Cubic HfZrH4 from first principles

HfZrH4 was modelled from HfZrH4 (R-3m; itself made from ZrH2 by substitution) by rearranging the Zr and Hf atoms into a pattern of space group Fd-3m.

How was it computed?
r2SCAN: meta-GGA DFT (our DFT code), gave the structure
PBEsol: plane-wave DFT (GPAW), relaxed for itself
PET-MAD-S 1.6: machine-learned potential, relaxed for itself

Computing times, on virtual CPUs of a shared Intel Xeon (Granite Rapids) server
Method | k-points | One run
r2SCAN (our DFT code) | 6×6×6 | 3.2 min on 1 CPU
r2SCAN (VASP) | 6×6×6 | not given
PBEsol (GPAW) | 6×6×6 | not given
TPSS (VASP) | 6×6×6 | not given
PET-MAD-S 1.6 | n/a | under 1 s on 1 CPU
One run is the wall time to compute the 24-atom cell from scratch, at fixed geometry with those k-points, plus any analysis of its bands, orbitals and charges, which differs between methods.

A machine-learned potential finds that this structure, once disturbed, distorts and gains at least 8 meV per atom. The density of states is a broadened average over interpolated bands, and can be 20% or more from the value at the Fermi level itself.

Where are the atoms?
{"space_group": "Fd-3m (No. 227, origin choice 1)", "abc_angstrom": [9.501, 9.501, 9.501], "angles": [90, 90, 90], "sites": [["H", "48f", 0, 0, 0.2537], ["H", "8a", 0, 0, 0], ["H", "8b", 0, 0, 0.5], ["Zr", "16c", 0.125, 0.125, 0.125], ["Hf", "16d", 0.125, 0.125, 0.625]]}

What is known of its stability?
At 0 K, PET-MAD-S 1.6 finds no imaginary vibration at the zone centre. In r2SCAN another ordering, of space group P4/mmm, lies 12 meV/atom lower.

What does the calculation predict?
Property | r2SCAN | PBEsol | PET-MAD-S 1.6
Formation energy (eV/atom) | −0.575 | −0.623 | −0.558
Volume per atom (Å³) | 8.93 | 8.76 | 8.99
Bulk modulus (GPa) | n/a | n/a | 105
Density of states within 0.4 eV of E_F (states/eV per atom) | 0.33 | 0.35 | n/a

It has no band gap in r2SCAN, and the states at the Fermi level are mainly Zr d and Hf d.